Relaxed structures: Ga7AlN8

Biaxial strain was applied to Ga7AlN8 in the (0001) plane. Positive strain is tensile. The atoms and the rest of the lattice relaxed, so that the only stress is the imposed one.

Ga7AlN8 (P3m1), -2% biaxial strain in the (0001) plane, relaxed in PBEsol (VASP):
{"group": "P3m1", "cell": {"a": 3.109, "c": 20.85}, "sites": [["Al", "1b", "1/3", "2/3", 0], ["Ga", "1b", "1/3", "2/3", 0.2491], ["Ga", "1b", "1/3", "2/3", 0.5005], ["Ga", "1b", "1/3", "2/3", 0.7518], ["Ga", "1c", "2/3", "1/3", 0.1235], ["Ga", "1c", "2/3", "1/3", 0.3748], ["Ga", "1c", "2/3", "1/3", 0.6261], ["Ga", "1c", "2/3", "1/3", 0.8775], ["N", "1b", "1/3", "2/3", 0.0906], ["N", "1b", "1/3", "2/3", 0.3423], ["N", "1b", "1/3", "2/3", 0.5937], ["N", "1b", "1/3", "2/3", 0.845], ["N", "1c", "2/3", "1/3", 0.2167], ["N", "1c", "2/3", "1/3", 0.468], ["N", "1c", "2/3", "1/3", 0.7194], ["N", "1c", "2/3", "1/3", 0.9711]]}

Ga7AlN8 (P3m1), -1% biaxial strain in the (0001) plane, relaxed in PBEsol (VASP):
{"group": "P3m1", "cell": {"a": 3.141, "c": 20.748}, "sites": [["Al", "1b", "1/3", "2/3", 0.9997], ["Ga", "1b", "1/3", "2/3", 0.2487], ["Ga", "1b", "1/3", "2/3", 0.5001], ["Ga", "1b", "1/3", "2/3", 0.7514], ["Ga", "1c", "2/3", "1/3", 0.1231], ["Ga", "1c", "2/3", "1/3", 0.3744], ["Ga", "1c", "2/3", "1/3", 0.6258], ["Ga", "1c", "2/3", "1/3", 0.8772], ["N", "1b", "1/3", "2/3", 0.0909], ["N", "1b", "1/3", "2/3", 0.3427], ["N", "1b", "1/3", "2/3", 0.594], ["N", "1b", "1/3", "2/3", 0.8453], ["N", "1c", "2/3", "1/3", 0.217], ["N", "1c", "2/3", "1/3", 0.4684], ["N", "1c", "2/3", "1/3", 0.7197], ["N", "1c", "2/3", "1/3", 0.9714]]}

Ga7AlN8 (P3m1), +1% biaxial strain in the (0001) plane, relaxed in PBEsol (VASP):
{"group": "P3m1", "cell": {"a": 3.204, "c": 20.548}, "sites": [["Al", "1b", "1/3", "2/3", 0.9992], ["Ga", "1b", "1/3", "2/3", 0.2481], ["Ga", "1b", "1/3", "2/3", 0.4994], ["Ga", "1b", "1/3", "2/3", 0.7508], ["Ga", "1c", "2/3", "1/3", 0.1225], ["Ga", "1c", "2/3", "1/3", 0.3738], ["Ga", "1c", "2/3", "1/3", 0.6251], ["Ga", "1c", "2/3", "1/3", 0.8766], ["N", "1b", "1/3", "2/3", 0.0915], ["N", "1b", "1/3", "2/3", 0.3433], ["N", "1b", "1/3", "2/3", 0.5947], ["N", "1b", "1/3", "2/3", 0.846], ["N", "1c", "2/3", "1/3", 0.2176], ["N", "1c", "2/3", "1/3", 0.469], ["N", "1c", "2/3", "1/3", 0.7204], ["N", "1c", "2/3", "1/3", 0.972]]}

Ga7AlN8 (P3m1), +2% biaxial strain in the (0001) plane, relaxed in PBEsol (VASP):
{"group": "P3m1", "cell": {"a": 3.236, "c": 20.448}, "sites": [["Al", "1b", "1/3", "2/3", 0.9989], ["Ga", "1b", "1/3", "2/3", 0.2478], ["Ga", "1b", "1/3", "2/3", 0.4991], ["Ga", "1b", "1/3", "2/3", 0.7505], ["Ga", "1c", "2/3", "1/3", 0.1221], ["Ga", "1c", "2/3", "1/3", 0.3734], ["Ga", "1c", "2/3", "1/3", 0.6248], ["Ga", "1c", "2/3", "1/3", 0.8763], ["N", "1b", "1/3", "2/3", 0.0918], ["N", "1b", "1/3", "2/3", 0.3436], ["N", "1b", "1/3", "2/3", 0.595], ["N", "1b", "1/3", "2/3", 0.8463], ["N", "1c", "2/3", "1/3", 0.2179], ["N", "1c", "2/3", "1/3", 0.4693], ["N", "1c", "2/3", "1/3", 0.7207], ["N", "1c", "2/3", "1/3", 0.9723]]}

Ga7AlN8 (P3m1), +2% biaxial strain in the (0001) plane, other dimensions held, relaxed in PBEsol (VASP):
{"group": "P3m1", "cell": {"a": 3.236, "c": 20.648}, "sites": [["Al", "1b", "1/3", "2/3", 0.9992], ["Ga", "1b", "1/3", "2/3", 0.248], ["Ga", "1b", "1/3", "2/3", 0.4993], ["Ga", "1b", "1/3", "2/3", 0.7507], ["Ga", "1c", "2/3", "1/3", 0.1224], ["Ga", "1c", "2/3", "1/3", 0.3736], ["Ga", "1c", "2/3", "1/3", 0.625], ["Ga", "1c", "2/3", "1/3", 0.8765], ["N", "1b", "1/3", "2/3", 0.0916], ["N", "1b", "1/3", "2/3", 0.3434], ["N", "1b", "1/3", "2/3", 0.5948], ["N", "1b", "1/3", "2/3", 0.8461], ["N", "1c", "2/3", "1/3", 0.2177], ["N", "1c", "2/3", "1/3", 0.4691], ["N", "1c", "2/3", "1/3", 0.7205], ["N", "1c", "2/3", "1/3", 0.9721]]}
